Relaxed structures from a DFT study of F on O's site in ZnO (P63mc)

They can include metastable forms and reference structures, such as a clean host or a free molecule. Learned potentials proposed many of the starting structures, and made any amorphous part.

A periodic cell (FO35Zn36, charge +1), relaxed in r2SCAN:
72
Lattice="9.7064 0 0 4.8532 8.406 0 0 0 10.4233" pbc="T T T"
O 3.229 1.876 1.96
O 6.47 1.877 1.96
F 9.703 1.864 1.973
O 4.849 4.666 1.966
O 8.073 4.658 1.962
O 11.33 4.658 1.962
O 6.455 7.462 1.961
O 9.703 7.467 1.975
O 12.952 7.463 1.96
Zn 4.849 0.931 2.599
Zn 3.243 3.737 2.616
Zn 6.451 3.737 2.618
Zn 4.848 6.517 2.617
Zn 8.081 6.532 2.6
Zn 11.323 6.532 2.6
Zn 1.769 0.837 2.669
Zn 7.926 0.838 2.672
Zn 9.7 3.915 2.672
O 1.623 0.946 4.589
O 4.865 0.945 4.568
O 8.107 0.947 4.589
O 3.245 3.743 4.58
O 6.485 3.744 4.582
O 9.718 3.74 4.592
O 8.098 6.546 4.57
O 11.339 6.546 4.569
O 4.866 6.55 4.582
Zn 3.26 1.884 5.224
Zn 6.473 1.884 5.225
Zn 9.72 1.879 5.238
Zn 4.866 4.681 5.21
Zn 8.09 4.688 5.228
Zn 11.35 4.688 5.227
Zn 6.484 7.47 5.226
Zn 9.721 7.482 5.203
Zn 12.956 7.469 5.226
O 3.231 1.863 7.19
O 6.463 1.863 7.191
O 9.7 1.864 7.213
O 4.847 4.666 7.181
O 8.081 4.668 7.194
O 11.319 4.668 7.193
O 6.466 7.465 7.192
O 9.701 7.467 7.176
O 12.935 7.465 7.192
Zn 1.623 0.92 7.808
Zn 4.845 0.922 7.816
Zn 8.068 0.919 7.809
Zn 3.232 3.732 7.814
Zn 6.457 3.732 7.814
Zn 9.699 3.746 7.811
Zn 4.846 6.527 7.813
Zn 8.087 6.536 7.818
Zn 11.31 6.535 7.817
O 1.638 0.937 9.804
O 4.866 0.939 9.791
O 8.093 0.938 9.804
O 3.25 3.745 9.787
O 6.481 3.745 9.787
O 9.718 3.755 9.807
O 4.866 6.545 9.787
O 8.105 6.549 9.793
O 11.333 6.549 9.792
Zn 9.72 1.877 10.227
Zn 3.261 1.885 10.401
Zn 6.473 1.886 10.401
Zn 4.867 4.68 10.412
Zn 8.088 4.687 10.403
Zn 11.352 4.687 10.403
Zn 6.484 7.466 10.403
Zn 9.721 7.482 10.418
Zn 12.957 7.466 10.402

A periodic cell (FO35Zn36, charge -1), relaxed in r2SCAN:
72
Lattice="9.7064 0 0 4.8532 8.406 0 0 0 10.4233" pbc="T T T"
O 3.253 1.888 1.957
O 6.491 1.885 1.967
F 9.742 1.887 1.988
O 4.869 4.679 1.969
O 8.098 4.665 1.965
O 11.352 4.669 1.959
O 6.474 7.478 1.966
O 9.717 7.476 1.975
O 12.967 7.477 1.967
Zn 4.867 0.939 2.596
Zn 7.972 0.863 2.65
Zn 3.262 3.747 2.611
Zn 6.476 3.751 2.614
Zn 4.87 6.532 2.614
Zn 8.095 6.538 2.593
Zn 11.338 6.542 2.597
Zn 1.776 0.866 2.661
Zn 9.728 3.905 2.669
O 1.626 0.945 4.59
O 4.863 0.937 4.568
O 8.112 0.946 4.579
O 3.244 3.742 4.577
O 6.481 3.739 4.58
O 9.719 3.738 4.598
O 4.859 6.546 4.58
O 8.094 6.541 4.567
O 11.332 6.544 4.568
Zn 3.262 1.883 5.217
Zn 6.476 1.877 5.211
Zn 9.724 1.878 5.246
Zn 4.864 4.677 5.206
Zn 8.087 4.681 5.22
Zn 11.349 4.686 5.221
Zn 6.479 7.468 5.215
Zn 9.711 7.475 5.205
Zn 12.949 7.471 5.213
O 3.25 1.875 7.188
O 6.474 1.876 7.182
O 9.713 1.87 7.227
O 4.862 4.675 7.179
O 8.092 4.679 7.19
O 11.337 4.676 7.191
O 6.481 7.469 7.185
O 9.715 7.475 7.178
O 12.95 7.468 7.183
Zn 1.648 0.922 7.793
Zn 4.864 0.931 7.812
Zn 8.069 0.92 7.794
Zn 3.25 3.742 7.815
Zn 6.473 3.742 7.812
Zn 9.712 3.764 7.796
Zn 4.861 6.537 7.813
Zn 8.101 6.546 7.819
Zn 11.327 6.544 7.816
O 1.633 0.932 9.793
O 4.858 0.931 9.787
O 8.07 0.924 9.793
O 3.244 3.741 9.789
O 6.475 3.739 9.787
O 9.709 3.751 9.794
O 4.859 6.541 9.788
O 8.097 6.543 9.793
O 11.325 6.541 9.791
Zn 9.699 1.866 10.179
Zn 3.254 1.881 10.402
Zn 6.459 1.879 10.411
Zn 4.861 4.676 10.418
Zn 8.081 4.679 10.411
Zn 11.341 4.677 10.405
Zn 6.477 7.465 10.412
Zn 9.713 7.475 10.421
Zn 12.947 7.458 10.41

A periodic cell (FO69Zn70, charge +1), relaxed in r2SCAN:
140
Lattice="9.7064 5.604 -5.2116 3.2355 11.208 5.2116 11.3242 -2.802 5.2116" pbc="T T T"
O 8.103 4.664 -3.252
O 11.312 4.66 -3.241
F 9.708 7.473 -3.24
Zn 6.468 3.717 -2.62
Zn 9.705 3.71 -2.595
Zn 7.93 6.446 -2.552
Zn 11.482 6.445 -2.55
O 1.63 0.931 -0.619
O 6.481 3.743 -0.643
O 9.709 3.74 -0.624
O 12.935 3.742 -0.631
O 16.168 3.739 -0.638
O 8.1 6.545 -0.629
O 11.325 6.546 -0.626
O 14.554 6.547 -0.64
O 9.713 9.338 -0.626
O 12.946 9.343 -0.626
O 11.328 12.134 -0.64
Zn 3.257 1.88 -0.018
Zn 6.48 1.874 -0.008
Zn 9.709 1.868 0.007
Zn 12.948 1.874 0.005
Zn 4.866 4.676 -0.008
Zn 8.093 4.662 0.015
Zn 11.325 4.664 0.022
Zn 14.554 4.68 -0.012
Zn 17.774 4.678 -0.025
Zn 6.465 7.479 0.015
Zn 9.713 7.476 0.017
Zn 12.958 7.486 0.022
Zn 16.172 7.48 -0.006
Zn 8.083 10.278 0.021
Zn 11.345 10.282 0.022
Zn 14.566 10.279 0.011
Zn 12.946 13.068 -0.007
O 4.839 -0.929 1.975
O 3.234 1.881 1.965
O 6.473 1.877 1.969
O 9.707 1.874 1.983
O 12.95 1.876 1.982
O 16.19 1.875 1.969
O 1.629 4.662 1.965
O 4.855 4.671 1.968
O 8.088 4.674 1.981
O 11.321 4.673 1.988
O 14.557 4.679 1.967
O 17.796 4.685 1.961
O 6.474 7.47 1.98
O 9.705 7.472 1.981
O 12.939 7.474 1.987
O 16.171 7.48 1.974
O 19.398 7.467 1.971
O 8.089 10.271 1.987
O 11.324 10.271 1.987
O 14.554 10.272 1.986
O 17.783 10.274 1.979
O 9.712 13.069 1.966
O 12.945 13.068 1.974
O 16.171 13.067 1.978
Zn 4.873 0.937 2.595
Zn 8.086 0.938 2.593
Zn 14.572 0.941 2.597
Zn 11.329 0.953 2.585
Zn 3.254 3.746 2.617
Zn 6.471 3.741 2.604
Zn 9.701 3.74 2.611
Zn 12.946 3.745 2.605
Zn 16.159 3.742 2.592
Zn 4.857 6.535 2.604
Zn 8.088 6.538 2.614
Zn 11.325 6.541 2.614
Zn 14.558 6.543 2.608
Zn 17.771 6.549 2.616
Zn 6.471 9.334 2.611
Zn 9.709 9.34 2.614
Zn 12.941 9.34 2.622
Zn 16.168 9.346 2.621
Zn 19.395 9.359 2.605
Zn 8.098 12.141 2.605
Zn 11.327 12.139 2.608
Zn 14.56 12.133 2.622
Zn 17.791 12.14 2.61
Zn 16.185 14.92 2.605
Zn 21.029 6.722 2.662
O 9.694 -1.874 4.59
O 8.084 0.939 4.575
O 11.328 0.947 4.593
O 14.571 0.94 4.576
O 6.468 3.74 4.58
O 9.703 3.74 4.587
O 12.947 3.744 4.583
O 16.188 3.741 4.569
O 4.855 6.535 4.578
O 8.089 6.539 4.585
O 11.325 6.54 4.589
O 14.565 6.541 4.584
O 17.8 6.539 4.588
O 3.236 9.334 4.574
O 6.472 9.336 4.587
O 9.708 9.341 4.588
O 12.946 9.343 4.598
O 16.18 9.344 4.6
O 19.415 9.332 4.581
O 8.098 12.143 4.582
O 11.329 12.146 4.584
O 14.563 12.143 4.6
O 17.796 12.143 4.588
O 21.026 12.135 4.574
Zn 11.322 -0.934 5
Zn 9.692 1.877 5.199
Zn 12.964 1.882 5.193
Zn 8.081 4.674 5.212
Zn 11.322 4.672 5.207
Zn 14.57 4.675 5.204
Zn 6.47 7.465 5.211
Zn 9.704 7.471 5.211
Zn 12.945 7.472 5.209
Zn 16.179 7.475 5.218
Zn 4.852 10.257 5.198
Zn 8.089 10.272 5.206
Zn 11.325 10.278 5.209
Zn 14.562 10.275 5.229
Zn 17.803 10.278 5.216
Zn 21.036 10.266 5.2
Zn 19.414 13.079 5.2
Zn 22.643 13.055 5.186
O 11.322 4.656 7.187
O 14.568 4.668 7.181
O 9.7 7.469 7.19
O 12.939 7.465 7.19
O 16.182 7.471 7.194
O 11.315 10.277 7.189
O 14.557 10.274 7.221
O 17.804 10.278 7.194
Zn 12.955 3.751 7.807
Zn 11.316 6.529 7.803
Zn 14.561 6.535 7.804
Zn 9.695 9.338 7.803
Zn 12.919 9.328 7.795
Zn 16.195 9.335 7.797

A periodic cell (FO35Zn36, charge +1), relaxed in HSE06:
72
Lattice="9.7064 0 0 4.8532 8.406 0 0 0 10.4233" pbc="T T T"
O 3.232 1.875 1.967
O 6.478 1.876 1.967
F 9.71 1.869 1.975
O 4.855 4.67 1.972
O 8.087 4.663 1.967
O 11.33 4.662 1.967
O 6.464 7.473 1.967
O 9.709 7.473 1.978
O 12.953 7.473 1.968
Zn 4.854 0.937 2.597
Zn 3.247 3.741 2.612
Zn 6.461 3.742 2.612
Zn 4.855 6.525 2.612
Zn 8.088 6.536 2.597
Zn 11.328 6.536 2.597
Zn 1.771 0.846 2.668
Zn 7.937 0.845 2.67
Zn 9.707 3.913 2.668
O 1.618 0.941 4.588
O 4.859 0.94 4.569
O 8.099 0.941 4.587
O 3.239 3.739 4.581
O 6.478 3.739 4.581
O 9.711 3.735 4.587
O 4.859 6.544 4.581
O 8.092 6.541 4.569
O 11.332 6.541 4.57
Zn 3.254 1.881 5.224
Zn 6.465 1.881 5.224
Zn 9.713 1.874 5.236
Zn 4.86 4.675 5.21
Zn 8.082 4.682 5.224
Zn 11.344 4.681 5.224
Zn 6.477 7.462 5.224
Zn 9.713 7.477 5.204
Zn 12.95 7.463 5.225
O 3.24 1.869 7.191
O 6.469 1.869 7.191
O 9.708 1.869 7.214
O 4.854 4.67 7.182
O 8.088 4.673 7.191
O 11.327 4.673 7.191
O 6.473 7.47 7.191
O 9.708 7.472 7.178
O 12.942 7.47 7.192
Zn 1.634 0.924 7.803
Zn 4.854 0.927 7.816
Zn 8.073 0.925 7.804
Zn 3.241 3.738 7.813
Zn 6.465 3.739 7.813
Zn 9.706 3.755 7.803
Zn 4.853 6.531 7.813
Zn 8.095 6.541 7.816
Zn 11.319 6.541 7.817
O 1.627 0.935 9.803
O 4.859 0.935 9.796
O 8.091 0.936 9.804
O 3.241 3.74 9.792
O 6.476 3.74 9.792
O 9.712 3.744 9.803
O 4.859 6.54 9.792
O 8.096 6.543 9.796
O 11.328 6.543 9.796
Zn 9.713 1.873 10.218
Zn 3.252 1.88 10.404
Zn 6.468 1.88 10.404
Zn 4.859 4.674 10.414
Zn 8.083 4.679 10.403
Zn 11.342 4.679 10.404
Zn 6.476 7.463 10.403
Zn 9.713 7.476 10.416
Zn 12.95 7.464 10.404

A periodic cell (FO35Zn36, net moment 1 μB), relaxed in HSE06:
72
Lattice="9.7064 0 0 4.8532 8.406 0 0 0 10.4233" pbc="T T T"
O 3.244 1.884 1.963
O 6.484 1.884 1.962
F 9.723 1.875 1.973
O 4.859 4.673 1.967
O 8.085 4.664 1.96
O 11.341 4.667 1.963
O 6.466 7.469 1.96
O 9.713 7.474 1.975
O 12.963 7.473 1.962
Zn 4.863 0.938 2.594
Zn 3.252 3.745 2.613
Zn 6.463 3.745 2.612
Zn 4.859 6.526 2.612
Zn 8.091 6.536 2.595
Zn 11.334 6.541 2.594
Zn 1.777 0.846 2.663
Zn 7.949 0.849 2.668
Zn 9.712 3.912 2.663
O 1.624 0.945 4.588
O 4.866 0.943 4.567
O 8.109 0.945 4.593
O 3.246 3.742 4.58
O 6.484 3.742 4.579
O 9.719 3.735 4.589
O 4.866 6.547 4.579
O 8.1 6.544 4.568
O 11.339 6.545 4.567
Zn 3.262 1.883 5.222
Zn 6.474 1.884 5.223
Zn 9.723 1.877 5.242
Zn 4.867 4.68 5.209
Zn 8.092 4.685 5.223
Zn 11.35 4.687 5.222
Zn 6.485 7.468 5.221
Zn 9.722 7.481 5.201
Zn 12.957 7.467 5.223
O 3.246 1.871 7.189
O 6.473 1.871 7.191
O 9.715 1.869 7.219
O 4.859 4.672 7.181
O 8.092 4.674 7.191
O 11.332 4.675 7.19
O 6.479 7.469 7.189
O 9.713 7.474 7.175
O 12.947 7.469 7.19
Zn 1.641 0.923 7.801
Zn 4.857 0.927 7.812
Zn 8.076 0.923 7.799
Zn 3.244 3.74 7.808
Zn 6.469 3.739 7.809
Zn 9.711 3.756 7.801
Zn 4.858 6.533 7.808
Zn 8.1 6.542 7.811
Zn 11.323 6.542 7.813
O 1.641 0.934 9.799
O 4.865 0.938 9.788
O 8.088 0.934 9.797
O 3.248 3.744 9.784
O 6.479 3.745 9.785
O 9.718 3.754 9.801
O 4.866 6.543 9.784
O 8.105 6.548 9.788
O 11.333 6.548 9.79
Zn 9.718 1.873 10.201
Zn 3.261 1.886 10.404
Zn 6.472 1.885 10.404
Zn 4.865 4.68 10.413
Zn 8.088 4.686 10.402
Zn 11.35 4.685 10.405
Zn 6.484 7.465 10.403
Zn 9.721 7.481 10.419
Zn 12.957 7.466 10.404

A periodic cell (FO35Zn36, charge +1), relaxed in DD-RSH-CAM:
72
Lattice="9.7064 0 0 4.8532 8.406 0 0 0 10.4233" pbc="T T T"
O 3.231 1.872 1.971
O 6.481 1.872 1.971
F 9.711 1.869 1.971
O 4.856 4.671 1.975
O 8.093 4.664 1.971
O 11.326 4.663 1.971
O 6.468 7.478 1.971
O 9.71 7.473 1.98
O 12.951 7.478 1.972
Zn 4.855 0.939 2.597
Zn 3.246 3.741 2.608
Zn 6.465 3.742 2.608
Zn 4.856 6.529 2.608
Zn 8.088 6.537 2.596
Zn 11.33 6.537 2.597
Zn 1.759 0.854 2.664
Zn 7.951 0.854 2.664
Zn 9.709 3.899 2.663
O 1.618 0.939 4.586
O 4.858 0.939 4.571
O 8.097 0.939 4.585
O 3.239 3.739 4.58
O 6.477 3.739 4.58
O 9.711 3.735 4.585
O 4.858 6.543 4.58
O 8.092 6.54 4.57
O 11.331 6.541 4.571
Zn 3.252 1.881 5.222
Zn 6.465 1.881 5.223
Zn 9.712 1.873 5.235
Zn 4.859 4.673 5.209
Zn 8.08 4.679 5.222
Zn 11.343 4.679 5.222
Zn 6.475 7.461 5.222
Zn 9.711 7.476 5.205
Zn 12.949 7.462 5.223
O 3.241 1.87 7.191
O 6.47 1.87 7.191
O 9.709 1.87 7.216
O 4.855 4.671 7.182
O 8.088 4.675 7.191
O 11.329 4.674 7.191
O 6.474 7.47 7.191
O 9.709 7.473 7.181
O 12.943 7.47 7.191
Zn 1.637 0.925 7.8
Zn 4.855 0.929 7.818
Zn 8.073 0.925 7.801
Zn 3.242 3.74 7.814
Zn 6.467 3.74 7.814
Zn 9.707 3.757 7.8
Zn 4.855 6.532 7.814
Zn 8.095 6.542 7.818
Zn 11.321 6.542 7.818
O 1.623 0.936 9.801
O 4.858 0.936 9.8
O 8.093 0.936 9.801
O 3.239 3.739 9.794
O 6.476 3.739 9.794
O 9.711 3.74 9.8
O 4.858 6.541 9.794
O 8.094 6.541 9.8
O 11.328 6.542 9.8
Zn 9.711 1.872 10.222
Zn 3.248 1.878 10.405
Zn 6.469 1.878 10.404
Zn 4.858 4.673 10.414
Zn 8.084 4.677 10.404
Zn 11.339 4.677 10.405
Zn 6.474 7.465 10.404
Zn 9.712 7.475 10.415
Zn 12.949 7.466 10.405

A periodic cell (FO35Zn36, net moment 1 μB), relaxed in DD-RSH-CAM:
72
Lattice="9.7064 0 0 4.8532 8.406 0 0 0 10.4233" pbc="T T T"
O 3.239 1.877 1.968
O 6.488 1.876 1.968
F 9.718 1.874 1.972
O 4.863 4.675 1.972
O 8.099 4.668 1.968
O 11.334 4.667 1.968
O 6.475 7.48 1.969
O 9.717 7.478 1.976
O 12.959 7.481 1.969
Zn 4.862 0.943 2.594
Zn 3.253 3.745 2.607
Zn 6.473 3.744 2.606
Zn 4.863 6.533 2.607
Zn 8.096 6.541 2.595
Zn 11.336 6.54 2.594
Zn 1.76 0.862 2.659
Zn 7.964 0.862 2.661
Zn 9.716 3.893 2.659
O 1.624 0.941 4.585
O 4.864 0.941 4.569
O 8.103 0.941 4.586
O 3.245 3.741 4.579
O 6.482 3.741 4.579
O 9.716 3.737 4.586
O 4.863 6.544 4.58
O 8.098 6.542 4.57
O 11.336 6.542 4.569
Zn 3.258 1.882 5.217
Zn 6.471 1.883 5.218
Zn 9.718 1.874 5.233
Zn 4.864 4.676 5.207
Zn 8.087 4.681 5.218
Zn 11.347 4.681 5.218
Zn 6.481 7.464 5.218
Zn 9.718 7.478 5.201
Zn 12.955 7.464 5.219
O 3.249 1.873 7.187
O 6.476 1.874 7.187
O 9.716 1.872 7.217
O 4.862 4.674 7.181
O 8.094 4.677 7.188
O 11.336 4.678 7.188
O 6.481 7.472 7.188
O 9.716 7.476 7.178
O 12.95 7.472 7.188
Zn 1.645 0.927 7.796
Zn 4.862 0.932 7.815
Zn 8.079 0.927 7.795
Zn 3.248 3.742 7.811
Zn 6.474 3.742 7.811
Zn 9.715 3.761 7.795
Zn 4.862 6.536 7.812
Zn 8.102 6.544 7.814
Zn 11.328 6.545 7.815
O 1.631 0.936 9.794
O 4.863 0.938 9.795
O 8.097 0.938 9.794
O 3.245 3.741 9.79
O 6.48 3.741 9.79
O 9.716 3.745 9.794
O 4.863 6.543 9.791
O 8.099 6.543 9.795
O 11.333 6.543 9.796
Zn 9.718 1.874 10.211
Zn 3.253 1.88 10.404
Zn 6.475 1.88 10.404
Zn 4.863 4.675 10.413
Zn 8.09 4.679 10.404
Zn 11.343 4.678 10.404
Zn 6.48 7.468 10.405
Zn 9.716 7.478 10.414
Zn 12.954 7.469 10.404
